Relaxed structures: PdAgTl2Cl6

In PdAgTl2Cl6, one Tl atom in 6 was replaced by Cd, In or Sn. All runs used one cell of 30 atoms, in which the atoms and the lattice relaxed.

PdAgTl2Cl6 (I4/m), relaxed in r2SCAN (VASP):
{"group": "I4/m", "cell": {"a": 7.055, "c": 10.054}, "sites": [["Ag", "2a", 0, 0, 0], ["Cl", "4e", 0, 0, 0.2619], ["Cl", "8h", 0.23, 0.7435, 0.5], ["Pd", "2b", 0, 0, 0.5], ["Tl", "4d", 0, 0.5, 0.25]]}

PdAgTl2Cl6 (I4/m), relaxed in PBEsol (VASP):
{"group": "I4/m", "cell": {"a": 6.948, "c": 9.923}, "sites": [["Ag", "2a", 0, 0, 0], ["Cl", "4e", 0, 0, 0.26], ["Cl", "8h", 0.2232, 0.7369, 0.5], ["Pd", "2b", 0, 0, 0.5], ["Tl", "4d", 0, 0.5, 0.25]]}

Cd substituting for Tl in PdAgTl2Cl6 (I4/m), 1 in 6, relaxed in r2SCAN (VASP) (doubtful: the result may have an error that comes from the set-up or the analysis):
30
Lattice="-7.1005 -0.0217 0.1773 -0.0219 -7.1003 -0.0541 -3.9094 3.6518 15.1502" pbc="T T T"
Cl -0.864 -2.158 0.086
Cl -4.445 -1.493 0.274
Ag -6.781 -0.045 0.31
Cl -5.646 -4.973 0.507
Cd -7.328 -3.915 2.217
Cl -2.828 -3.603 2.371
Tl -3.722 0.258 2.802
Cl -7.6 0.575 2.951
Cl -6.049 -2.508 3.89
Ag -3.999 -3.506 4.96
Cl -2.251 -1.329 5.063
Cl -5.533 -5.777 5.291
Pd -7.456 0.063 5.254
Cl -2.112 -4.974 5.481
Cl -7.203 -0.367 7.523
Tl -7.418 -3.551 7.748
Cl -4.045 -3.299 7.742
Tl -3.674 0.12 7.653
Pd -3.843 -3.448 10.109
Cl -9.165 1.906 10.115
Ag -7.365 0.072 10.194
Cl -5.527 1.889 10.203
Cl -9.199 -1.755 10.259
Cl -5.571 -1.747 10.365
Tl -7.368 -3.567 12.527
Cl -3.637 -3.58 12.483
Tl -3.775 0.014 12.517
Cl -7.564 0.196 12.899
Cl -5.975 -1.858 14.928
Pd -7.182 0.137 15.202

Cd substituting for Tl in PdAgTl2Cl6 (I4/m), 1 in 6, relaxed in PBEsol (VASP) (doubtful: the result may have an error that comes from the set-up or the analysis):
30
Lattice="-6.9714 -0.0187 0.1665 -0.0187 -6.9997 -0.0448 -3.8221 3.5834 14.9256" pbc="T T T"
Pd -3.221 -3.457 0.062
Cl -0.903 -2.118 0.081
Cl -4.413 -1.455 0.287
Ag -6.677 -0.025 0.292
Cl -5.508 -4.885 0.469
Cd -7.159 -3.825 2.188
Cl -2.777 -3.561 2.361
Tl -3.651 0.274 2.76
Cl -7.428 0.581 2.872
Cl -5.91 -2.437 3.873
Ag -3.895 -3.474 4.891
Cl -2.221 -1.319 4.972
Cl -5.393 -5.691 5.219
Pd -7.309 0.062 5.155
Cl -2.032 -4.927 5.404
Cl -7.069 -0.381 7.406
Tl -3.585 0.085 7.534
Cl -3.96 -3.273 7.6
Tl -7.252 -3.511 7.699
Pd -3.767 -3.421 9.962
Ag -7.229 0.051 10.037
Cl -5.428 1.832 10.049
Cl -8.992 1.857 9.967
Cl -9.019 -1.741 10.107
Cl -5.479 -1.747 10.213
Cl -3.562 -3.553 12.327
Tl -7.247 -3.546 12.339
Tl -3.713 -0.007 12.303
Cl -7.418 0.198 12.698
Cl -5.819 -1.843 14.695

In substituting for Tl in PdAgTl2Cl6 (I4/m), 1 in 6, relaxed in r2SCAN (VASP):
{"group": "I-4", "cell": {"a": 7.052, "c": 30.138}, "sites": [["Ag", "2a", 0, 0, 0], ["Ag", "4e", 0, 0, 0.3333], ["Cl", "4e", 0, 0, 0.0873], ["Cl", "4e", 0, 0, 0.246], ["Cl", "4e", 0, 0, 0.4206], ["Cl", "8g", 0.2303, 0.7438, 0.1667], ["Cl", "8g", 0.2303, 0.7438, 0.8334], ["Cl", "8g", 0.2322, 0.7456, 0.5], ["In", "2c", 0, 0.5, 0.25], ["Pd", "2b", 0, 0, 0.5], ["Pd", "4e", 0, 0, 0.1667], ["Tl", "2d", 0, 0.5, 0.75], ["Tl", "4f", 0, 0.5, 0.0833], ["Tl", "4f", 0, 0.5, 0.5833]]}

In substituting for Tl in PdAgTl2Cl6 (I4/m), 1 in 6, relaxed in PBEsol (VASP):
{"group": "I-4", "cell": {"a": 6.946, "c": 29.771}, "sites": [["Ag", "2a", 0, 0, 0], ["Ag", "4e", 0, 0, 0.3333], ["Cl", "4e", 0, 0, 0.0867], ["Cl", "4e", 0, 0, 0.2467], ["Cl", "4e", 0, 0, 0.42], ["Cl", "8g", 0.2208, 0.7346, 0.1669], ["Cl", "8g", 0.2213, 0.7351, 0.8333], ["Cl", "8g", 0.2226, 0.7363, 0.5], ["In", "2c", 0, 0.5, 0.25], ["Pd", "2b", 0, 0, 0.5], ["Pd", "4e", 0, 0, 0.1667], ["Tl", "2d", 0, 0.5, 0.75], ["Tl", "4f", 0, 0.5, 0.0833], ["Tl", "4f", 0, 0.5, 0.5833]]}
